Relaxed structures: Mg3Cd5Te8

In Mg3Cd5Te8, one Te atom in 16 (site 4 of 8) was replaced by As or Bi. All runs used one cell of 32 atoms, in which the atoms and the lattice relaxed.

Mg3Cd5Te8 (Pm), relaxed in r2SCAN:
{"group": "Pm", "cell": {"a": 7.992, "b": 4.617, "c": 15.278, "beta": 100.06}, "sites": [["Cd", "1a", 0.0004, 0, 0.9994], ["Cd", "1a", 0.2501, 0, 0.75], ["Cd", "1a", 0.7495, 0, 0.2514], ["Cd", "1b", 0.2516, 0.5, 0.2517], ["Cd", "1b", 0.7498, 0.5, 0.7494], ["Mg", "1a", 0.4996, 0, 0.4988], ["Mg", "1b", 0.4986, 0.5, 0.9995], ["Mg", "1b", 0.9996, 0.5, 0.4988], ["Te", "1a", 0.0628, 0, 0.1882], ["Te", "1a", 0.3166, 0, 0.9387], ["Te", "1a", 0.5616, 0, 0.6848], ["Te", "1a", 0.8134, 0, 0.4402], ["Te", "1b", 0.0619, 0.5, 0.6851], ["Te", "1b", 0.3137, 0.5, 0.4406], ["Te", "1b", 0.562, 0.5, 0.1857], ["Te", "1b", 0.8087, 0.5, 0.9378]]}

Mg3Cd5Te8 (Pm), relaxed in PBEsol:
{"group": "Pm", "cell": {"a": 7.929, "b": 4.581, "c": 15.148, "beta": 100.06}, "sites": [["Cd", "1a", 0.0002, 0, 0.9995], ["Cd", "1a", 0.25, 0, 0.7499], ["Cd", "1a", 0.7497, 0, 0.2509], ["Cd", "1b", 0.2511, 0.5, 0.2511], ["Cd", "1b", 0.7501, 0.5, 0.7497], ["Mg", "1a", 0.4997, 0, 0.4989], ["Mg", "1b", 0.4986, 0.5, 0.9995], ["Mg", "1b", 0.9996, 0.5, 0.4988], ["Te", "1a", 0.0628, 0, 0.188], ["Te", "1a", 0.3149, 0, 0.9383], ["Te", "1a", 0.5621, 0, 0.6859], ["Te", "1a", 0.8132, 0, 0.4394], ["Te", "1b", 0.0622, 0.5, 0.686], ["Te", "1b", 0.3134, 0.5, 0.4396], ["Te", "1b", 0.5623, 0.5, 0.1865], ["Te", "1b", 0.8102, 0.5, 0.9379]]}

As substituting for Te (site 4 of 8) in Mg3Cd5Te8 (Pm), 1 in 16, relaxed in r2SCAN:
32
Lattice="-7.9072 4.5988 0.0131 -7.9072 -4.5988 0.0131 5.2472 0 15.0285" pbc="T T T"
Te -3.962 -2.3 2.764
Te -7.914 0 2.776
Te -0.005 0 2.798
Te -3.962 2.3 2.764
Cd -6.599 -2.288 3.789
Cd -10.563 0 3.785
Cd -2.662 0 3.774
Cd -6.599 2.288 3.789
Te -6.6 -2.299 6.623
Te -10.548 0 6.629
Te -2.649 0 6.61
Te -6.6 2.299 6.623
Mg -1.334 -2.292 7.523
Mg -5.289 0 7.52
Mg 2.618 0 7.506
Mg -1.334 2.292 7.523
Te -1.313 -2.257 10.323
Te -5.29 0 10.311
Te 2.58 0 10.304
Te -1.313 2.257 10.323
Cd -3.968 -2.317 11.298
Cd -7.957 0 11.296
Cd -3.968 2.317 11.298
Cd -0.016 0 11.572
Te -4.012 -2.261 14.118
Te -7.894 0 14.123
As 0.075 0 14.146
Te -4.012 2.261 14.118
Cd -2.411 0 14.937
Mg 1.19 -2.187 14.973
Cd -10.584 0 14.999
Mg 1.19 2.187 14.973

As substituting for Te (site 4 of 8) in Mg3Cd5Te8 (Pm), 1 in 16, relaxed in PBEsol:
32
Lattice="-7.84 4.5644 0.0129 -7.84 -4.5644 0.0129 5.2027 0 14.9054" pbc="T T T"
Te -7.845 0 2.749
Te -3.924 -2.285 2.75
Te -0.001 0 2.769
Te -3.924 2.285 2.75
Cd -6.543 -2.27 3.748
Cd -2.635 0 3.735
Cd -6.543 2.27 3.748
Cd -10.468 0 3.751
Te -2.625 0 6.54
Te -6.544 -2.282 6.553
Te -10.457 0 6.562
Te -6.544 2.282 6.553
Mg 2.596 0 7.449
Mg -1.324 -2.275 7.464
Mg -5.244 0 7.464
Mg -1.324 2.275 7.464
Te -5.243 0 10.247
Te 2.558 0 10.238
Te -1.301 -2.24 10.252
Te -1.301 2.24 10.252
Cd -3.934 -2.301 11.213
Cd -7.891 0 11.204
Cd -3.934 2.301 11.213
Cd -0.018 0 11.465
Te -3.968 -2.242 14.007
Te -7.835 0 14.002
As 0.056 0 14.02
Te -3.968 2.242 14.007
Mg 1.178 -2.169 14.85
Cd -2.403 0 14.821
Mg 1.178 2.169 14.85
Cd 5.184 0 14.851

Bi substituting for Te (site 4 of 8) in Mg3Cd5Te8 (Pm), 1 in 16, spin-polarized, relaxed in r2SCAN:
32
Lattice="-7.9601 4.616 0.0042 -7.9601 -4.616 0.0042 5.2994 0 15.1791" pbc="T T T"
Cd -0.021 0 0.002
Mg -11.919 -2.221 0.085
Mg -11.919 2.221 0.085
Te 0.001 0 2.845
Te -3.974 -2.324 2.866
Te -7.975 0 2.853
Te -3.974 2.324 2.866
Cd -6.643 -2.3 3.835
Cd -2.657 0 3.831
Cd -6.643 2.3 3.835
Cd -10.614 0 3.887
Te -6.639 -2.306 6.677
Te -10.612 0 6.705
Te -2.662 0 6.674
Te -6.639 2.306 6.677
Mg -1.335 -2.304 7.572
Mg -13.274 0 7.563
Mg -5.317 0 7.582
Mg -1.335 2.304 7.572
Te 2.64 0 10.346
Te -1.341 -2.308 10.367
Te -5.317 0 10.391
Te -1.341 2.308 10.367
Cd -3.996 -2.324 11.354
Cd -7.985 0 11.355
Cd -0.019 0 11.404
Cd -3.996 2.324 11.354
Te -4.015 -2.304 14.211
Te -7.967 0 14.219
Bi 0.105 0 14.217
Te -4.015 2.304 14.211
Cd -2.613 0 15.18

Bi substituting for Te (site 4 of 8) in Mg3Cd5Te8 (Pm), 1 in 16, spin-polarized, relaxed in PBEsol:
32
Lattice="-7.8711 4.5894 0.0137 -7.8711 -4.5894 0.0137 5.2219 0 15.0534" pbc="T T T"
Cd -7.818 0 0.013
Mg -11.812 -2.2 0.098
Mg -11.812 2.2 0.098
Te -7.886 0 2.832
Te 0.001 0 2.813
Te -3.928 -2.314 2.861
Te -3.928 2.314 2.861
Cd -6.575 -2.288 3.802
Cd -2.631 0 3.791
Cd -6.575 2.288 3.802
Cd -10.496 0 3.873
Te -6.57 -2.293 6.615
Te -2.639 0 6.605
Te -6.57 2.293 6.615
Te -10.492 0 6.661
Mg -1.329 -2.285 7.519
Mg -13.135 0 7.52
Mg -5.269 0 7.532
Mg -1.329 2.285 7.519
Te -1.335 -2.288 10.303
Te -5.267 0 10.331
Te 2.607 0 10.277
Te -1.335 2.288 10.303
Cd -3.964 -2.308 11.282
Cd -7.915 0 11.268
Cd -0.023 0 11.322
Cd -3.964 2.308 11.282
Te -3.983 -2.285 14.106
Te -7.918 0 14.096
Bi 0.102 0 14.111
Te -3.983 2.285 14.106
Cd 5.19 0 15.051
